Relaxed structures: Ti2GaAl

Films of Ti2GaAl with (110) faces were cut to different thicknesses. Each has the bulk's composition, and bare surfaces. The in-plane lattice was held at the bulk's, and all atoms relaxed.

The (110) surface of Ti2GaAl (P4/mmm), 4.0 Å film, relaxed in PBE (VASP):
8
Lattice="8.0236 0 0 0 3.9912 0 0 0 14.9956" pbc="T T F"
Ti 1.948 0 6.534
Ti 6.075 0 6.534
Ga 0 1.996 6.475
Al 4.012 1.996 6.59
Al 4.012 0 8.405
Ga 0 0 8.521
Ti 1.948 1.996 8.462
Ti 6.075 1.996 8.462

The (110) surface of Ti2GaAl (P4/mmm), 6.0 Å film, relaxed in PBE (VASP):
12
Lattice="8.0236 0 0 0 3.9912 0 0 0 16.9911" pbc="T T F"
Ga 0 1.996 6.398
Ti 1.956 0 6.541
Ti 6.067 0 6.541
Al 4.012 1.996 6.559
Ga 0 0 8.496
Al 4.012 0 8.496
Ti 1.913 1.996 8.496
Ti 6.111 1.996 8.496
Al 4.012 1.996 10.432
Ti 1.956 0 10.451
Ti 6.067 0 10.451
Ga 0 1.996 10.593

The (110) surface of Ti2GaAl (P4/mmm), 8.0 Å film, relaxed in PBE (VASP):
16
Lattice="8.0236 0 0 0 3.9912 0 0 0 18.9867" pbc="T T F"
Ga 0 1.996 6.421
Al 4.012 1.996 6.534
Ti 1.971 0 6.55
Ti 6.052 0 6.55
Ga 0 0 8.446
Al 4.012 0 8.47
Ti 1.952 1.996 8.51
Ti 6.072 1.996 8.51
Ti 1.952 0 10.476
Ti 6.072 0 10.476
Ga 0 1.996 10.541
Al 4.012 1.996 10.517
Ti 1.971 1.996 12.436
Ti 6.052 1.996 12.436
Al 4.012 0 12.452
Ga 0 0 12.566
